Computed properties of Au5CuBi4 (I4)

The starting structure is a calculated one from the Alexandria database (agm006132897).

PBEsol: plane-wave DFT, gave the structure
MACE-MPA-0: machine-learned potential, relaxed for itself
r2SCAN: meta-GGA DFT, relaxed for itself

Computing times, on virtual CPUs of a shared AMD EPYC server
Method | k-points | One run
PBEsol | 7×7×7 | 1.9 min on 1 CPU
r2SCAN | 7×7×7 | 1.7 min on 1 CPU
HSE06 | 7×7×7 | 99 s on 16 CPUs
HISS | 7×7×7 | 94 s on 16 CPUs
MACE-MPA-0 | n/a | under 1 s on 1 CPU
One run is the wall time to compute the 10-atom cell from scratch, at fixed geometry with those k-points, plus any analysis of its bands, orbitals and charges, which differs between methods.

The density of states is a broadened average over interpolated bands, and can be 20% or more from the value at the Fermi level itself.

Property | PBEsol | MACE-MPA-0 | r2SCAN
Formation energy (eV/atom) | −0.011 | −0.032 | 0.033
Volume per atom (Å³) | 21.95 | 23.32 | 22.61
Bulk modulus (GPa) | 95 | 74 | 76
Density of states at E_F (states/eV per atom) | 0.44 | n/a | 0.44
Shear modulus (GPa) | 22 | 13 | 20
Debye temperature from elasticity (K) | 150 | 116 | 142
Highest phonon at Γ (cm⁻¹) | 188 | 147 | 171

It has no band gap in PBEsol. It has none in HSE06 or HISS either.

At 0 K, PBEsol finds no imaginary vibration at the zone centre.

The crystal is tetragonal (I4). Its primitive cell in extended XYZ format, in Å:
10
Lattice="-4.2948 4.2948 2.9756 4.2948 -4.2948 2.9756 4.2948 4.2948 -2.9756" pbc="T T T"
Cu 0 0 5.938
Au 0 0 3.299
Au 2.258 4.957 -1.462
Au 0.662 2.037 1.514
Au 2.037 -0.662 1.514
Au 3.633 2.258 -1.462
Bi 1.72 4.811 1.608
Bi 4.811 -1.72 1.608
Bi -1.72 3.779 1.608
Bi 3.779 1.72 1.608